Relaxed structures: ZnS

The amount of P in strained ZnS was varied, by putting it in place of one S atom in cells of 32, 16 and 8 atoms. In each cell the atoms and the lattice normal to the strained plane relaxed.

P substituting for S in ZnS (Imm2), under +0.75% of biaxial strain in the (110) plane, 6.25% P, relaxed in PBEsol (VASP):
{"group": "Fmm2", "cell": {"a": 15.07, "b": 15.27, "c": 10.798}, "sites": [["P", "4a", 0, 0, 0.0009], ["S", "4a", 0, 0, 0.5006], ["S", "8b", 0.25, 0.25, 0.0006], ["S", "8c", 0, 0.2491, 0.5013], ["S", "8d", 0.2494, 0, 0.5001], ["S", "16e", 0.125, 0.1256, 0.2512], ["S", "16e", 0.1256, 0.125, 0.75], ["Zn", "8c", 0, 0.1232, 0.1221], ["Zn", "8c", 0, 0.1246, 0.6253], ["Zn", "8d", 0.1231, 0, 0.8761], ["Zn", "8d", 0.1246, 0, 0.3734], ["Zn", "16e", 0.1247, 0.2494, 0.8749], ["Zn", "16e", 0.2493, 0.1248, 0.1241]]}

P substituting for S in ZnS (Imm2), under +0.75% of biaxial strain in the (110) plane, 12.5% P, relaxed in PBEsol (VASP):
16
Lattice="0 0 -7.5336 -5.3989 -3.8176 3.7668 -5.3989 3.8176 -3.7668" pbc="T T T"
Zn -5.393 0 -7.53
S -4.056 1.911 -7.538
Zn -2.696 -1.906 -5.65
S -6.764 0 -5.65
S -1.351 0 -5.65
Zn -2.696 1.906 -5.65
S -4.056 -1.911 -3.762
Zn -5.393 0 -3.771
S -4.056 1.911 -3.762
Zn -0.002 0 -3.745
Zn -2.676 -1.886 -1.883
S -6.757 0 -1.883
P -1.359 0 -1.883
Zn -2.676 1.886 -1.883
S -4.056 -1.911 -0.005
Zn -0.002 0 -0.022

P substituting for S in ZnS (Imm2), under +0.75% of biaxial strain in the (110) plane, 25% P, relaxed in PBEsol (VASP):
8
Lattice="0 3.8176 -3.765 0 -3.8176 -3.765 -5.3989 0 -3.765" pbc="T T T"
S -4.056 -1.909 -7.53
S -4.056 1.909 -7.53
Zn -2.683 -1.931 -5.648
S -1.358 0 -5.648
Zn -2.683 1.931 -5.648
Zn -0.001 0 -3.744
P -1.358 0 -1.883
Zn -0.001 0 -0.021
